Relaxed structures: HfTiO4

Biaxial strain was applied to HfTiO4 in the (001) plane. Positive strain is tensile. Indices refer to the conventional cell of the ordered crystal (P21). The atoms and the rest of the lattice relaxed, so that the only stress is the imposed one.

HfTiO4 (P21), -0.75% biaxial strain in the (001) plane, relaxed in PBEsol (VASP):
{"group": "P2_1", "cell": {"a": 4.896, "b": 4.987, "c": 5.134, "beta": 99.21}, "sites": [["Hf", "2a", 0.2817, 0.0392, 0.9578], ["O", "2a", 0.0603, 0.1772, 0.5825], ["O", "2a", 0.087, 0.3505, 0.0996], ["O", "2a", 0.4388, 0.7338, 0.7188], ["O", "2a", 0.4456, 0.7544, 0.2387], ["Ti", "2a", 0.2759, 0.4448, 0.4626]]}

HfTiO4 (P21), -1.5% biaxial strain in the (001) plane, relaxed in PBEsol (VASP):
{"group": "P2_1", "cell": {"a": 4.859, "b": 4.949, "c": 5.163, "beta": 98.87}, "sites": [["Hf", "2a", 0.2819, 0.0388, 0.9578], ["O", "2a", 0.0605, 0.1787, 0.5843], ["O", "2a", 0.0874, 0.3494, 0.1015], ["O", "2a", 0.4372, 0.7336, 0.718], ["O", "2a", 0.4434, 0.7543, 0.2385], ["Ti", "2a", 0.2772, 0.4453, 0.4629]]}

HfTiO4 (P21), -2.25% biaxial strain in the (001) plane, relaxed in PBEsol (VASP):
{"group": "P2_1", "cell": {"a": 4.822, "b": 4.912, "c": 5.195, "beta": 98.54}, "sites": [["Hf", "2a", 0.2822, 0.0384, 0.9578], ["O", "2a", 0.0606, 0.1804, 0.5863], ["O", "2a", 0.0877, 0.3479, 0.1037], ["O", "2a", 0.4355, 0.7334, 0.7168], ["O", "2a", 0.4412, 0.7543, 0.238], ["Ti", "2a", 0.2783, 0.4457, 0.4632]]}

HfTiO4 (P21), -2.25% biaxial strain in the (001) plane, other dimensions held, relaxed in PBEsol (VASP):
{"group": "P2_1", "cell": {"a": 4.822, "b": 4.912, "c": 5.103, "beta": 99.41}, "sites": [["Hf", "2a", 0.2827, 0.0384, 0.9569], ["O", "2a", 0.0634, 0.1668, 0.5744], ["O", "2a", 0.0938, 0.3613, 0.0902], ["O", "2a", 0.4341, 0.7321, 0.7216], ["O", "2a", 0.4418, 0.7549, 0.2439], ["Ti", "2a", 0.2778, 0.4465, 0.4614]]}
